Relaxed structures from a DFT study of Sb on Sr's site in SrTiO3 (Pm-3m)

They can include metastable forms and reference structures, such as a clean host or a free molecule. Learned potentials proposed many of the starting structures, and made any amorphous part.

A periodic cell (O36SbSr11Ti12, charge +3), relaxed in r2SCAN:
60
Lattice="3.9067 7.8133 3.9067 3.9067 3.9067 -7.8133 -3.9067 7.8133 -3.9067" pbc="T T T"
Ti 1.887 9.82 -9.815
Ti 1.899 13.635 -9.79
O 1.859 11.728 -9.719
Sr 0.011 11.706 -7.856
O 2.001 9.748 -7.803
O 1.961 13.702 -7.805
O 2.575 3.912 -6.212
Ti 5.739 9.639 -5.953
Ti 5.721 13.793 -5.961
O 3.972 6.15 -5.863
O -1.589 7.826 -5.888
O 1.782 7.771 -5.891
O 3.916 9.541 -5.874
Ti 1.91 9.784 -5.924
O 0.021 9.952 -5.913
O 2.128 11.728 -5.872
O 0.004 13.503 -5.895
Ti 1.866 13.653 -5.912
O 3.899 13.893 -5.874
O 1.775 15.681 -5.906
Ti 1.958 5.921 -5.84
Ti -1.895 9.708 -5.775
O 5.632 11.72 -5.77
O 3.962 17.325 -5.811
Sb 6.971 11.714 -4.284
O 1.986 5.704 -3.963
O 1.882 2.039 -3.905
O -1.808 5.826 -3.873
Sr 3.867 7.806 -3.888
O -1.77 9.801 -3.874
O 1.947 9.776 -3.921
O 5.915 9.939 -3.939
Sr 0.009 11.696 -3.946
Sr 3.716 11.736 -3.898
O 5.895 13.499 -3.939
O 1.865 13.709 -3.87
Sr 3.892 15.633 -3.918
Sr -0.006 7.817 -3.848
Ti 1.906 5.814 -1.966
O 2.138 7.81 -2.002
Ti 1.906 9.758 -1.995
O 3.967 10.041 -1.997
O 1.746 11.781 -1.951
O 3.97 13.429 -1.986
O -1.706 3.862 -1.922
O 1.746 3.861 -1.903
O 0.062 6.011 -1.915
O 0.06 9.627 -1.867
Ti 5.817 9.719 -1.902
O -1.681 11.766 -1.936
Ti 2.012 13.723 -1.917
O 0.024 14.222 -1.602
Sr -0.031 3.858 -0.041
O 2.072 5.9 0.023
Sr -0.039 7.812 -0.041
Sr 3.901 7.803 -0.02
O 2.096 9.733 0.03
Sr 3.866 11.748 0.001
Sr -0.03 11.786 -0.038
O 3.932 9.225 2.328

A periodic cell (O36SbSr11Ti12, charge +1), relaxed in r2SCAN:
60
Lattice="3.9067 7.8133 3.9067 3.9067 3.9067 -7.8133 -3.9067 7.8133 -3.9067" pbc="T T T"
Ti 1.9 9.814 -9.811
Ti 1.896 13.634 -9.787
O 2.013 11.723 -9.663
O 0.045 9.711 -9.646
O 2.099 5.771 -7.811
O 2.076 9.709 -7.802
Sr -0.021 11.712 -7.827
O 1.958 13.735 -7.8
O -1.854 7.824 -5.962
O 0.028 9.792 -5.945
Ti 1.911 9.783 -5.912
O 1.984 11.723 -5.921
Ti 1.915 13.654 -5.879
O 3.95 13.664 -5.863
Ti 1.909 5.924 -5.809
O 3.945 5.934 -5.824
O 1.952 7.803 -5.837
Ti -2.005 9.747 -5.811
O 0.016 13.682 -5.82
O 1.971 15.643 -5.839
O 3.944 9.775 -5.746
O 5.98 11.723 -5.649
O 1.92 2.075 -3.924
O 1.993 5.74 -3.925
O -1.916 5.845 -3.908
Sr -0.074 7.826 -3.911
Sr 3.879 7.8 -3.9
O -1.84 9.779 -3.895
O 1.894 9.816 -3.918
O 6.085 9.859 -3.903
Sr -0.007 11.712 -3.927
Sr 3.77 11.724 -3.908
Sb 7.171 11.729 -3.924
O 2.013 13.631 -3.921
Sr 3.884 15.626 -3.909
O 6.012 11.72 -2.16
O 1.989 7.809 -2.052
O 0.031 13.653 -2.06
O 0.04 1.987 -1.974
O -1.916 3.889 -1.965
Ti 1.909 5.848 -1.966
O 0.026 5.865 -2.002
Ti 1.902 9.76 -2.009
O 3.948 9.795 -2.034
O -1.914 11.745 -1.959
O 3.957 13.63 -1.964
Ti 1.89 13.697 -1.954
O 1.984 3.927 -1.863
Ti 5.825 9.707 -1.882
O 0.022 9.767 -1.893
O 1.977 11.708 -1.906
Sr -0.025 3.88 -0.036
O 1.895 5.984 0.019
Sr -0.037 7.822 -0.036
Sr 3.887 7.794 0.016
O 2.011 9.656 0.008
Sr -0.022 11.741 -0.04
Sr 3.865 11.729 -0.006
Ti 1.905 5.79 1.894
Ti 1.916 9.838 1.871

A periodic cell (O36SbSr11Ti12, charge +2, atomic moments summing to 0.8 μB), relaxed in r2SCAN:
60
Lattice="3.9067 7.8133 3.9067 3.9067 3.9067 -7.8133 -3.9067 7.8133 -3.9067" pbc="T T T"
Ti 1.888 9.821 -9.817
Ti 1.895 13.634 -9.798
O 1.866 11.729 -9.697
Sr -0.021 11.709 -7.866
Sr 3.868 7.776 -7.836
O 2.016 9.742 -7.801
O 1.987 13.708 -7.803
Sr 3.87 15.67 -7.838
O 2.317 3.909 -6.068
Ti 5.767 13.777 -5.95
O -1.637 7.827 -5.891
O 1.796 7.786 -5.882
Ti 5.768 9.659 -5.944
Ti 1.904 9.777 -5.921
O 0.02 9.951 -5.913
O 2.127 11.727 -5.879
O 0.009 13.512 -5.894
Ti 1.886 13.656 -5.907
O 1.799 15.664 -5.892
Ti 1.929 5.896 -5.844
O 3.959 6.101 -5.822
O 3.931 9.58 -5.838
Ti -1.944 9.713 -5.815
O 3.927 13.856 -5.839
O 3.955 17.368 -5.793
O 5.709 11.721 -5.697
Sb 7.116 11.714 -4.241
Sr -0.001 11.695 -3.95
O 1.89 2.027 -3.905
O -1.849 5.833 -3.885
O 1.958 5.758 -3.942
Sr -0.028 7.817 -3.879
Sr 3.861 7.804 -3.889
O -1.836 9.797 -3.888
O 1.938 9.781 -3.919
O 5.989 9.895 -3.922
Sr 3.757 11.728 -3.91
O 5.985 13.548 -3.924
O 1.891 13.691 -3.886
Sr 3.885 15.634 -3.917
Ti 1.898 5.827 -1.978
O 2.127 7.814 -1.999
Ti 1.897 9.753 -2.007
O 3.946 9.983 -2.002
O 3.952 13.469 -2.002
O -1.722 3.876 -1.939
O 1.764 3.883 -1.906
O 0.044 6.014 -1.929
O 0.041 9.627 -1.9
Ti 5.816 9.741 -1.909
O -1.709 11.757 -1.947
O 1.767 11.763 -1.941
Ti 1.953 13.714 -1.949
O 0.019 14.104 -1.772
O 2.023 5.917 0.017
Sr -0.04 7.813 -0.04
Sr 3.894 7.803 -0.045
O 2.04 9.724 0.021
Sr 3.868 11.743 -0.023
O 3.929 9.347 2.135

A periodic cell (O36SbSr11Ti12, charge +3), relaxed in r2SCAN:
60
Lattice="3.9067 7.8133 3.9067 3.9067 3.9067 -7.8133 -3.9067 7.8133 -3.9067" pbc="T T T"
Ti 1.991 9.769 -9.722
Ti 1.896 13.538 -9.746
O 2.054 11.714 -9.493
O 1.644 9.655 -7.851
Sr -0.025 11.724 -7.854
O 1.959 6.098 -7.795
Sr 3.869 7.763 -7.815
O -1.794 9.851 -7.813
O 2.009 13.807 -7.831
Sr 3.873 15.526 -7.845
O 3.823 18.129 -6.506
Ti -1.981 9.797 -5.972
O 3.888 9.911 -6.016
O 1.8 11.724 -5.983
O 5.597 15.683 -6.011
Ti 1.996 5.788 -5.933
O -0.046 5.996 -5.918
Ti 5.806 9.617 -5.906
Ti 2.003 13.605 -5.915
Ti 1.92 9.716 -5.843
O 3.919 13.44 -5.8
O 2.168 15.682 -5.777
O 3.852 5.843 -5.659
O 1.998 7.854 -5.735
O -0.116 9.638 -5.644
Sr 3.956 11.653 -3.962
O -1.904 6.206 -3.945
Sr 3.829 7.739 -3.905
Sr 0.058 7.777 -3.911
O -2.555 9.132 -3.88
O 5.558 9.56 -3.947
O 2.04 9.883 -3.911
Sr 0.055 11.704 -3.944
O 1.856 13.576 -3.916
Sr 3.89 15.566 -3.896
O 1.827 5.739 -3.835
O -0.071 9.811 -2.156
O -0.046 2.257 -2.139
Ti 5.783 9.747 -2.107
Ti 2.054 13.545 -2.076
O 1.56 15.592 -2.062
Ti 1.998 5.824 -1.972
O 3.891 5.95 -2.015
O 1.84 7.799 -2.047
Ti 1.918 9.697 -1.967
O 5.623 11.756 -2.012
O 3.883 9.667 -1.854
O -0.08 5.734 -1.843
O 2.006 11.707 -1.818
O 2.019 3.874 -1.681
O -0.002 13.572 -1.623
Sb 0.357 15.219 -0.422
Sr 3.903 7.817 -0.106
Sr 3.915 11.733 -0.07
Sr 0 7.783 -0.024
O 1.824 9.585 0.023
O 2.057 6.086 0.074
O 1.889 3.874 1.695
Ti 2.022 9.832 1.961
O 2.534 7.858 2.502

A periodic cell (O36SbSr11Ti12, charge +2, atomic moments summing to 0.8 μB), relaxed in r2SCAN:
60
Lattice="3.9067 7.8133 3.9067 3.9067 3.9067 -7.8133 -3.9067 7.8133 -3.9067" pbc="T T T"
Ti 1.941 9.81 -9.726
O 0.054 9.886 -9.506
Sr 0.055 7.834 -7.864
O 1.852 5.954 -7.805
O 2.161 9.786 -7.808
Sr 0.035 11.767 -7.833
O 1.932 13.678 -7.825
O 0.023 9.621 -5.975
O 4 13.514 -5.967
Ti 2.07 5.827 -5.944
O 3.966 5.82 -5.928
Ti 1.93 9.746 -5.871
Ti -1.977 9.852 -5.856
O 1.879 11.738 -5.853
Ti 1.98 13.657 -5.947
O 2.133 15.66 -5.919
O 5.776 15.671 -5.916
O 1.845 3.951 -5.791
O 2.133 7.86 -5.846
O 5.813 7.853 -5.804
O 0.06 13.794 -5.779
O 0.012 6.053 -5.709
O 3.994 9.945 -5.705
Sr 0.05 11.738 -3.958
Sr 0.058 3.898 -3.926
O 2.105 5.91 -3.915
Sr 3.927 7.783 -3.929
Sr 0.025 7.854 -3.919
O 1.891 9.809 -3.908
O -1.768 9.878 -3.909
O 6.294 9.925 -3.902
Sr 4.012 11.729 -3.936
O 2.125 13.739 -3.903
O 0.022 5.778 -2.138
Ti 1.958 5.879 -2.062
O 3.996 9.686 -2.137
Ti 2.119 13.603 -2.067
O 2.138 3.94 -1.987
O 1.912 7.833 -1.962
Ti -1.928 9.714 -2.038
Ti 1.987 9.745 -2.005
O 0.046 13.639 -2.038
O 0.05 2.226 -1.878
O -1.753 7.842 -1.93
Ti 5.923 9.779 -1.908
O 0.07 9.888 -1.878
O 2.13 11.758 -1.918
O 1.628 15.654 -1.821
Sb 0.042 15.089 -0.577
Sr 0.018 7.841 -0.053
Sr 3.946 7.832 -0.118
Sr -0.006 3.896 -0.022
O 1.863 5.888 -0.008
O 2.124 9.745 -0.001
O 5.772 9.722 0.017
Sr 0.023 11.641 -0.025
O 1.606 13.809 -0.003
Ti 1.886 5.771 1.827
Ti 2.005 9.84 1.912
O 2.382 7.84 2.065

A periodic cell (O36SbSr11Ti12, charge +1), relaxed in r2SCAN:
60
Lattice="3.9067 7.8133 3.9067 3.9067 3.9067 -7.8133 -3.9067 7.8133 -3.9067" pbc="T T T"
O -0.026 10.055 -9.829
O 1.989 9.869 -7.875
O 1.852 13.532 -7.871
Sr 0.01 7.782 -7.79
Sr -0.009 11.686 -7.769
O 3.875 5.652 -6.002
O 2.039 7.801 -5.976
O 3.876 13.551 -5.99
O 2.077 15.627 -5.996
Ti 1.97 5.801 -5.872
O -0.025 9.643 -5.948
Ti 2 13.644 -5.888
O 5.674 15.638 -5.854
O -0.06 5.961 -5.77
O 5.692 7.779 -5.805
Ti -1.944 9.73 -5.835
Ti 1.982 9.737 -5.83
O 3.873 9.85 -5.836
O 1.828 11.716 -5.808
O 2.032 5.927 -3.96
O 5.905 9.811 -3.959
O -1.899 9.896 -3.955
O 5.689 13.647 -3.954
O 1.909 17.468 -3.968
Sr 0.069 7.785 -3.926
Sr 3.896 7.795 -3.904
O 1.869 9.686 -3.936
Sr 0.017 11.693 -3.946
Sr 3.932 11.683 -3.923
O 2.028 13.763 -3.941
Sb -3.523 7.495 -3.55
O -1.947 7.801 -2.265
O 2.033 3.903 -2.096
O -0.046 5.749 -2.115
O -0.047 13.526 -2.142
O -0.038 2.103 -1.984
O 3.888 9.629 -2.047
O 2.028 11.717 -2.033
Ti 1.974 13.635 -2.024
Ti -1.87 5.743 -1.891
Ti 1.997 5.824 -1.946
O 3.892 5.964 -1.906
O 1.823 7.8 -1.913
Ti 1.95 9.726 -1.927
Ti 5.802 9.734 -1.944
Ti -1.939 9.821 -1.95
O -0.039 9.83 -1.923
O 5.648 11.71 -1.922
O 1.811 15.623 -1.888
O 1.822 5.744 -0.059
Sr 0.028 3.836 0.023
Sr 0.03 7.784 0.013
Sr 3.917 7.787 0.033
O 1.986 9.834 -0.046
Sr 0.007 11.674 -0.015
Sr 3.936 11.677 -0.013
O 1.674 13.679 -0.044
O 1.976 7.8 1.778
Ti 1.997 5.873 1.968
Ti 2.001 9.691 1.992

A periodic cell (O36SbSr11Ti12, charge +1), relaxed in r2SCAN:
60
Lattice="3.9067 7.8133 3.9067 3.9067 3.9067 -7.8133 -3.9067 7.8133 -3.9067" pbc="T T T"
O 0.025 9.768 -9.613
Sr -0.005 11.72 -7.877
Sr 3.86 15.674 -7.852
O 2.099 9.784 -7.825
O 1.818 13.633 -7.838
O 3.94 5.695 -6.142
O 0.029 9.629 -6.015
O 3.935 13.527 -5.99
O 2.113 7.774 -5.939
Ti -1.879 9.764 -5.902
Ti 1.973 9.777 -5.932
O 1.866 11.691 -5.853
Ti 1.893 13.679 -5.908
O 2.072 15.586 -5.885
O 0.052 5.949 -5.806
Ti 1.914 5.881 -5.808
O 5.748 7.801 -5.847
O 3.942 9.891 -5.78
O 5.819 15.573 -5.784
Sb 7.463 12.163 -4.155
Sr 0.025 11.711 -3.952
O 2.125 5.878 -3.93
Sr -0.038 7.793 -3.936
Sr 3.908 7.823 -3.911
O 1.86 9.702 -3.926
O -1.704 9.786 -3.904
O 5.947 9.751 -3.91
Sr 3.851 11.714 -3.921
O 5.838 13.43 -3.914
O 2.068 13.667 -3.914
Sr 3.873 15.609 -3.949
O 0.036 5.75 -2.062
O 3.932 9.644 -2.069
O 0.028 13.48 -2.07
O 2.048 3.878 -1.984
Ti -2.011 5.904 -2.03
Ti 1.917 5.862 -1.952
O -1.783 7.792 -1.953
Ti -1.948 9.744 -2.022
Ti 1.942 9.768 -2.019
Ti 5.846 9.781 -1.996
O 2.104 11.686 -1.995
Ti 1.902 13.679 -1.978
O 1.87 7.796 -1.945
O 5.792 11.678 -1.882
O 1.886 15.595 -1.934
O 3.916 5.927 -1.848
O 0.036 9.866 -1.808
O 0.038 1.931 -1.63
Sr -0.02 7.8 -0.055
Sr 0.005 3.965 -0.035
O 1.876 5.857 0.005
Sr 3.912 7.798 -0.049
O 5.718 9.707 0.027
O 2.146 9.759 0.019
Sr 3.905 11.733 -0.047
O 1.938 13.536 -0.002
Ti 1.859 9.826 1.84
Ti 1.948 5.811 1.945
O 2.23 7.794 2.012

A periodic cell (O36SbSr11Ti12, charge +1), relaxed in r2SCAN:
60
Lattice="3.9067 7.8133 3.9067 3.9067 3.9067 -7.8133 -3.9067 7.8133 -3.9067" pbc="T T T"
Ti 1.948 9.797 -9.769
O 0.055 9.876 -9.56
Sr 0.045 7.832 -7.863
O 2.145 9.788 -7.812
Sr 0.029 11.751 -7.848
O 1.932 13.685 -7.818
O 0.035 9.644 -5.985
O 3.989 13.536 -5.966
Ti 2.059 5.836 -5.937
O 3.967 5.852 -5.904
O 2.12 7.856 -5.851
Ti -1.963 9.815 -5.877
Ti 1.936 9.754 -5.888
O 1.881 11.739 -5.855
Ti 1.977 13.665 -5.935
O 2.13 15.653 -5.892
O 5.788 15.66 -5.889
O 1.856 3.95 -5.797
O 5.843 7.857 -5.823
O 0.063 13.799 -5.781
O 0.028 6.025 -5.733
O 3.983 9.925 -5.725
Sr 0.044 3.908 -3.93
O 2.102 5.908 -3.906
Sr 0.02 7.834 -3.932
Sr 3.933 7.794 -3.939
O 1.884 9.794 -3.912
O -1.761 9.865 -3.908
O 6.18 9.883 -3.903
Sr 0.044 11.744 -3.948
Sr 3.986 11.724 -3.942
O 2.108 13.715 -3.902
O 5.764 13.752 -3.898
O 0.04 5.771 -2.099
O 3.981 9.687 -2.116
O 2.137 3.935 -1.98
Ti 1.965 5.869 -2.039
O 1.907 7.834 -1.951
Ti -1.931 9.727 -2.034
Ti 1.978 9.754 -2.002
Ti 5.908 9.775 -1.953
Ti 2.102 13.633 -2.039
O 0.053 13.694 -1.974
O 0.054 2.178 -1.883
O -1.753 7.846 -1.922
O 0.068 9.884 -1.869
O 2.112 11.756 -1.943
O 1.746 15.655 -1.881
Sb 0.027 15.184 -0.495
Sr 3.943 7.827 -0.091
Sr 0.001 3.9 -0.033
O 1.9 5.876 0.002
Sr 0.02 7.83 -0.045
O 2.122 9.768 -0.005
O 5.781 9.751 0.004
Sr 0.025 11.675 -0.035
O 1.747 13.76 -0.003
Ti 1.901 5.802 1.861
Ti 1.993 9.807 1.91
O 2.279 7.84 2.019

A periodic cell (O36SbSr11Ti12, charge +1), relaxed in r2SCAN:
60
Lattice="3.9067 7.8133 3.9067 3.9067 3.9067 -7.8133 -3.9067 7.8133 -3.9067" pbc="T T T"
Ti 1.956 9.715 -9.717
O 2.013 11.721 -9.599
Sr -0.012 11.704 -7.887
O 1.939 6.018 -7.809
Sr 3.89 7.748 -7.825
O 1.812 9.64 -7.818
O -1.893 9.812 -7.794
O 2.011 13.774 -7.812
Sr 3.875 15.551 -7.831
O 3.88 9.851 -5.983
O 1.815 11.705 -5.956
O 3.859 17.664 -5.982
Ti 2.009 5.808 -5.928
O -0.056 5.986 -5.923
Ti 1.911 9.725 -5.853
Ti 5.778 9.706 -5.918
Ti -1.973 9.811 -5.91
Ti 1.946 13.643 -5.939
O -0.048 9.631 -5.774
O 3.865 13.569 -5.776
O 1.99 15.622 -5.772
O 3.88 5.841 -5.744
O 2.005 7.823 -5.736
Sr 3.952 11.671 -3.965
Sr 3.893 15.605 -3.966
O 1.837 5.767 -3.894
O -1.99 6.135 -3.906
Sr 0.03 7.783 -3.919
Sr 3.892 7.779 -3.928
O -2.059 9.627 -3.904
O 5.672 9.671 -3.905
O 2.012 9.877 -3.903
Sr -0.021 11.681 -3.947
O 1.805 13.583 -3.892
O 3.872 5.923 -2.052
O -0.022 9.826 -2.053
Ti 2.031 13.573 -2.066
O -0.041 2.105 -2.044
Ti 1.956 5.856 -2.008
O 1.846 7.804 -2.035
Ti -1.963 9.685 -2.011
Ti 1.947 9.727 -1.958
Ti 5.858 9.755 -2.027
O 5.681 11.732 -1.981
O 1.642 15.617 -1.962
O -0.039 5.755 -1.882
O 3.857 9.688 -1.853
O 2.013 3.889 -1.843
O 1.985 11.735 -1.815
O -0.032 13.669 -1.687
Sb 0.328 15.237 -0.384
Sr 3.886 7.801 -0.078
O 2.047 5.944 0.01
Sr -0.017 7.801 -0.02
O 1.829 9.66 0.005
Sr 3.914 11.69 -0.023
O 1.895 3.915 1.842
O 1.817 11.743 1.808
Ti 1.967 9.712 1.94
O 2.043 7.817 2.044

A periodic cell (O78SbSr25Ti26, charge +3), relaxed in r2SCAN:
130
Lattice="11.72 3.9067 0 0 11.72 -3.9067 3.9067 0 11.72" pbc="T T T"
O 11.68 14.252 -2.571
O 1.731 7.9 -2.099
Ti 5.924 9.775 -1.965
Ti 9.806 9.809 -1.951
O 7.809 9.94 -1.998
O 5.742 11.735 -1.98
Ti 9.687 13.72 -2.026
O 6.012 7.828 -1.893
O 3.861 9.642 -1.88
O 11.703 9.638 -1.884
Ti 2.021 9.795 -1.897
O 9.982 11.787 -1.878
O 7.807 13.587 -1.777
O 2.101 11.74 -1.647
O 1.385 1.345 0.043
O 6.004 2.03 0.019
Sr 7.819 3.933 0.016
Sr 3.972 3.98 0.017
O 5.812 5.835 0.012
O 1.989 6.059 0.009
O 9.783 6.106 0.045
Sr 3.932 7.8 0.028
Sr 7.827 7.826 0.02
Sr 11.708 7.819 0.021
O 1.709 9.655 -0.02
O 9.687 9.725 0.004
O 5.91 9.844 0.006
Sr 3.944 11.731 0.044
Sr 7.83 11.717 0.006
O 9.998 13.756 -0.033
Sr 11.703 11.667 0.063
O 3.856 2.04 1.738
O 1.888 3.884 1.724
O 3.868 9.847 1.836
Ti 5.821 1.966 1.916
O 9.538 3.963 1.943
Ti 1.956 5.809 1.939
Ti 9.797 5.836 1.925
Ti 5.895 5.878 1.948
O 7.78 5.995 1.925
O 5.763 7.843 1.903
Ti 5.859 9.758 1.907
O 11.713 9.831 1.919
O 9.712 11.755 1.902
Ti 9.78 13.679 1.898
Ti 1.911 1.887 2.039
O 5.918 3.921 2.036
O 3.888 5.819 2.014
O 7.781 9.745 2.049
Ti 9.77 9.74 1.964
Ti 1.938 9.751 1.982
O 5.896 11.745 2.047
O 1.986 7.852 2.118
O 9.796 7.862 2.079
O 11.713 13.657 2.143
O 11.679 5.861 2.189
Sr 3.906 11.752 3.823
Sr 7.855 11.751 3.849
O 5.699 1.92 3.912
O 2.056 2.142 3.915
Sr 3.921 3.922 3.892
Sr 7.812 3.933 3.894
Sr 11.703 3.93 3.904
O 9.645 5.844 3.944
O 5.9 5.965 3.943
Sr 3.888 7.764 3.867
Sr 7.861 7.778 3.862
Sr 11.703 7.811 3.913
O 13.619 9.629 3.913
O 5.706 9.671 3.921
O 9.824 9.879 3.927
Sr 11.693 11.705 3.885
O 9.606 13.653 3.933
O 13.823 13.905 3.982
O 7.81 2.02 5.71
O 13.612 3.937 5.718
Ti 5.978 9.66 5.744
O 13.602 11.779 5.73
O 11.741 13.929 5.736
Ti 5.864 1.951 5.799
O 5.798 3.923 5.816
Ti 9.76 5.865 5.825
O 3.896 5.963 5.825
O 11.72 5.951 5.805
O 9.679 7.858 5.827
Ti 9.814 9.777 5.843
O 7.802 9.934 5.752
O 5.486 11.703 5.761
Ti 9.744 13.699 5.84
O 9.801 3.928 5.915
Ti 5.879 5.825 5.86
Ti 13.672 5.828 5.9
O 11.717 9.733 5.928
Ti 13.687 9.711 5.858
O 9.883 11.772 5.932
Ti 13.619 13.617 5.882
O 3.905 1.939 5.977
O 7.798 5.823 5.964
O 5.967 7.839 6.02
O 13.719 7.83 6.025
O 3.937 9.68 6.238
Sb 4.307 11.333 7.417
Sr 7.839 3.945 7.791
Sr 11.659 3.934 7.753
Sr 3.908 3.959 7.776
O 9.826 5.93 7.838
Sr 3.886 7.739 7.816
Sr 7.874 7.785 7.834
Sr 11.716 7.808 7.801
O 9.678 9.742 7.828
O 13.705 9.894 7.82
O 5.962 10.154 7.786
Sr 7.898 11.734 7.836
Sr 11.68 11.693 7.815
O 13.367 13.543 7.821
O 5.994 2.037 7.862
O 13.601 5.656 7.868
O 5.794 5.755 7.858
O 3.9 2.271 9.622
Ti 5.84 2.018 9.702
O 9.581 3.925 9.739
O 7.791 6.034 9.736
O 13.498 7.835 9.671
O 11.758 5.64 9.839
Ti 5.883 5.894 9.782
Ti 9.826 5.858 9.764
Ti 13.749 5.95 9.812
O 7.738 1.817 9.989
O 5.985 3.898 10.013
O 14.295 3.962 10.335

A periodic cell (O78SbSr25Ti26, charge +1), relaxed in r2SCAN:
130
Lattice="11.72 3.9067 0 0 11.72 -3.9067 3.9067 0 11.72" pbc="T T T"
O 1.971 7.803 -1.954
Ti 1.869 9.775 -1.991
O 3.903 9.772 -1.984
O 5.884 11.72 -1.973
O 9.721 11.738 -2.001
O 7.822 13.733 -2.028
O 5.873 7.805 -1.939
Ti 5.796 9.766 -1.946
O 7.803 9.761 -1.932
Ti 9.714 9.77 -1.947
O 11.699 9.769 -1.944
O 1.964 11.718 -1.867
Ti 9.692 13.619 -1.879
O 11.725 13.59 -1.838
O 1.983 1.993 0.008
O 5.806 1.969 -0.003
Sr 3.844 3.9 0.004
Sr 7.659 3.897 0.007
Sb 11.054 3.903 -0.003
O 9.93 5.717 0.005
O 5.808 5.835 -0.003
O 1.945 5.884 0.017
Sr 3.87 7.816 -0.009
Sr 11.692 7.807 0.004
Sr 7.734 7.853 0.006
O 2.014 9.727 0.02
O 5.808 9.777 0.003
O 9.772 9.791 -0.01
Sr 3.875 11.707 -0.005
Sr 7.739 11.708 0.029
Sr 11.717 11.701 0.011
O 9.686 13.742 -0.019
O 9.929 3.906 1.807
Ti 1.868 1.917 1.917
O 7.817 5.789 1.879
O 5.892 7.804 1.935
O 9.699 7.796 1.897
Ti 1.917 9.742 1.901
O 7.8 9.793 1.914
Ti 9.724 9.813 1.948
O 1.949 11.715 1.935
O 9.779 11.724 1.917
O 11.696 13.692 1.885
O 3.897 1.925 1.976
Ti 5.777 1.945 1.971
O 1.998 3.919 1.965
O 5.811 3.906 1.965
Ti 1.916 5.83 1.963
O 3.893 5.903 1.976
Ti 5.805 5.862 1.966
Ti 9.696 5.932 2.021
O 11.724 5.956 2.049
O 1.901 7.816 2.013
O 3.885 9.735 2.031
O 11.699 9.721 1.964
Ti 5.819 9.768 1.982
O 5.821 11.716 1.969
O 7.804 13.657 1.973
Ti 9.737 13.697 1.995
O 5.873 1.93 3.906
O 1.979 1.989 3.928
Sr 3.877 3.892 3.907
Sr 7.734 3.907 3.95
Sr 11.684 3.903 3.886
O 9.696 5.786 3.886
O 5.882 5.871 3.899
Sr 3.89 7.79 3.901
Sr 11.703 7.824 3.919
Sr 7.755 7.853 3.946
O 5.904 9.744 3.9
O 9.739 9.77 3.885
O 13.655 9.759 3.934
Sr 3.865 11.715 3.914
Sr 7.764 11.726 3.921
Sr 11.678 11.687 3.896
O 9.813 13.64 3.903
O 13.576 13.736 3.933
O 5.838 3.906 5.833
Ti 13.645 5.825 5.803
O 11.698 5.85 5.817
O 9.749 7.8 5.81
O 3.904 9.682 5.755
O 5.874 11.724 5.795
Ti 13.599 13.597 5.791
O 3.887 1.955 5.902
Ti 5.825 1.962 5.892
O 9.748 3.903 5.9
O 7.803 5.839 5.893
O 3.888 5.881 5.854
Ti 5.832 5.889 5.871
Ti 9.736 5.867 5.899
O 5.881 7.804 5.864
O 13.661 7.805 5.912
O 11.707 9.748 5.856
Ti 13.634 9.716 5.869
Ti 5.77 9.804 5.88
O 7.809 9.777 5.876
Ti 9.708 9.77 5.865
O 9.788 11.718 5.86
O 13.622 11.73 5.924
Ti 9.691 13.669 5.885
O 11.727 13.725 5.95
O 5.867 1.982 7.809
Sr 3.902 3.921 7.799
Sr 7.757 3.903 7.839
Sr 11.661 3.901 7.793
O 5.825 5.844 7.814
O 13.598 5.794 7.84
O 9.803 5.889 7.813
Sr 3.875 7.821 7.813
Sr 7.766 7.825 7.819
Sr 11.666 7.829 7.795
O 5.861 9.724 7.814
O 9.778 9.736 7.806
O 13.658 9.743 7.835
Sr 7.733 11.716 7.813
Sr 11.638 11.687 7.814
O 13.845 13.814 7.818
O 7.809 1.941 9.738
O 3.903 2.04 9.683
O 9.743 3.905 9.731
O 7.807 5.866 9.742
Ti 13.604 5.919 9.696
Ti 5.767 1.942 9.782
O 5.876 3.92 9.787
O 11.727 5.806 9.847
Ti 5.815 5.862 9.769
Ti 9.71 5.861 9.787
O 13.632 7.798 9.825
O 13.823 3.907 9.915
